Relaxed structures: InAl2P3

One point defect at a time was put into InAl2P3: P vacancy (next to 2 Al and 2 In); Al-on-P antisite (next to 2 Al and 2 In); Al-on-In antisite. The perfect cell has 30 atoms. Its lattice was held, and the atoms relaxed.

A neutral Al-on-P antisite (next to 2 Al and 2 In) in InAl2P3 (Imm2), 30-atom cell, spin-polarized, relaxed in PBEsol (VASP):
30
Lattice="5.9379 5.9359 2.8008 5.9379 -5.9359 2.8008 7.9172 0 -5.6015" pbc="T T T"
P 9.915 0 -4.072
P 5.923 0 -4.032
Al 9.868 -1.993 -2.806
Al 9.868 1.993 -2.806
P 11.886 -2.108 -1.563
P 11.886 2.108 -1.563
P 7.888 -2.119 -1.513
P 7.888 2.119 -1.513
P 15.818 -2.076 -1.406
P 15.818 2.076 -1.406
In 8.061 0 -0.16
In 11.732 0 -0.191
Al 7.894 -3.944 -0.01
Al 11.861 -3.908 -0.023
In 4.029 0 -0.004
Al 7.894 3.944 -0.01
Al 11.861 3.908 -0.023
In 15.784 0 0.053
P 9.887 -3.882 1.308
P 9.887 3.882 1.308
P 5.982 -3.821 1.377
P 5.982 3.821 1.377
P 6.079 0 1.512
P 13.695 0 1.518
Al 9.91 0 1.757
Al 5.999 -1.972 2.807
Al 5.999 1.972 2.807
Al 9.904 -2.179 2.943
Al 9.904 2.179 2.943
In 11.858 0 5.593

A neutral Al-on-In antisite in InAl2P3 (Imm2), 30-atom cell, relaxed in PBEsol (VASP):
30
Lattice="5.9379 5.9359 2.8008 5.9379 -5.9359 2.8008 7.9172 0 -5.6015" pbc="T T T"
Al 7.916 0 -5.595
P 6.05 0 -4.125
P 9.778 0 -4.119
Al 9.867 -1.994 -2.817
Al 9.867 1.994 -2.817
P 7.901 -2.097 -1.462
P 11.859 -2.066 -1.492
P 15.838 -2.08 -1.484
P 7.901 2.097 -1.462
P 11.859 2.066 -1.492
P 15.838 2.08 -1.484
Al 7.914 -3.946 0.034
Al 11.886 -3.938 -0.031
In 3.921 0 0.002
In 7.899 0 -0.01
In 11.893 0 0.002
In 15.875 0 -0.011
Al 7.914 3.946 0.034
Al 11.886 3.938 -0.031
P 9.921 -3.855 1.33
P 9.921 3.855 1.33
P 5.942 -3.969 1.408
P 5.942 3.969 1.408
P 9.894 0 1.545
P 5.915 0 1.555
P 13.891 0 1.556
Al 5.933 -2.026 2.798
Al 9.922 -1.993 2.816
Al 5.933 2.026 2.798
Al 9.922 1.993 2.816
